Relaxed structures: Ti2SiGe

One point defect at a time was put into strained Ti2SiGe: Ge vacancy; Si-on-Ge antisite; Ti-on-Ge antisite. The perfect cell has 36 atoms. Its lattice was held, and the atoms relaxed.

Ti2SiGe (C2/m), under +2.4% of biaxial strain in the (001) plane (on the ordered crystal's own axes), relaxed in PBE:
{"group": "C2/m", "cell": {"a": 4.545, "b": 3.767, "c": 7.442, "beta": 96.48}, "sites": [["Ge", "2d", 0, 0.5, 0.5], ["Si", "2b", 0, 0.5, 0], ["Ti", "4i", 0.0057, 0, 0.24]]}

A neutral Ge vacancy in Ti2SiGe (C2/m), under +2.4% of biaxial strain in the (001) plane (on the ordered crystal's own axes), 36-atom cell, relaxed in PBE:
{"group": "C2/m", "cell": {"a": 13.634, "b": 11.3, "c": 9.147, "beta": 126.06}, "sites": [["Ge", "4h", 0, 0.3414, 0.5], ["Ge", "4i", 0.1908, 0.5, 0.5074], ["Ge", "8j", 0.1355, 0.1633, 0.507], ["Si", "2b", 0, 0.5, 0], ["Si", "4g", 0, 0.1739, 0], ["Si", "4i", 0.1885, 0, 0.9887], ["Si", "8j", 0.1407, 0.3354, 0.015], ["Ti", "4i", 0.0574, 0, 0.2341], ["Ti", "4i", 0.0752, 0.5, 0.7642], ["Ti", "4i", 0.2488, 0, 0.7503], ["Ti", "8j", 0.0982, 0.3287, 0.2752], ["Ti", "8j", 0.1061, 0.1836, 0.7884], ["Ti", "8j", 0.2426, 0.1588, 0.2401]]}

A neutral Si-on-Ge antisite in Ti2SiGe (C2/m), under +2.4% of biaxial strain in the (001) plane (on the ordered crystal's own axes), 36-atom cell, relaxed in PBE:
{"group": "C2/m", "cell": {"a": 13.634, "b": 11.3, "c": 9.147, "beta": 126.06}, "sites": [["Ge", "4h", 0, 0.3347, 0.5], ["Ge", "4i", 0.1587, 0.5, 0.5003], ["Ge", "8j", 0.1504, 0.1648, 0.5024], ["Si", "2b", 0, 0.5, 0], ["Si", "2c", 0, 0, 0.5], ["Si", "4g", 0, 0.1668, 0], ["Si", "4i", 0.1483, 0, 0.0153], ["Si", "8j", 0.1458, 0.3326, 0.0127], ["Ti", "4i", 0.0856, 0, 0.2576], ["Ti", "4i", 0.1011, 0.5, 0.7856], ["Ti", "4i", 0.2473, 0.5, 0.2473], ["Ti", "8j", 0.0885, 0.3317, 0.2611], ["Ti", "8j", 0.1026, 0.1647, 0.7854], ["Ti", "8j", 0.2474, 0.1669, 0.2496]]}

A neutral Ti-on-Ge antisite in Ti2SiGe (C2/m), under +2.4% of biaxial strain in the (001) plane (on the ordered crystal's own axes), 36-atom cell, relaxed in PBE:
{"group": "C2/m", "cell": {"a": 13.634, "b": 11.3, "c": 9.147, "beta": 126.06}, "sites": [["Ge", "4h", 0, 0.3449, 0.5], ["Ge", "4i", 0.1864, 0.5, 0.5052], ["Ge", "8j", 0.1408, 0.1648, 0.5088], ["Si", "2b", 0, 0.5, 0], ["Si", "4g", 0, 0.1754, 0], ["Si", "4i", 0.1872, 0, 0.9834], ["Si", "8j", 0.1422, 0.3332, 0.0139], ["Ti", "2c", 0, 0, 0.5], ["Ti", "4i", 0.0583, 0, 0.2292], ["Ti", "4i", 0.0769, 0.5, 0.7683], ["Ti", "4i", 0.2415, 0.5, 0.2446], ["Ti", "8j", 0.0974, 0.328, 0.2737], ["Ti", "8j", 0.1032, 0.1844, 0.7826], ["Ti", "8j", 0.241, 0.1565, 0.2385]]}
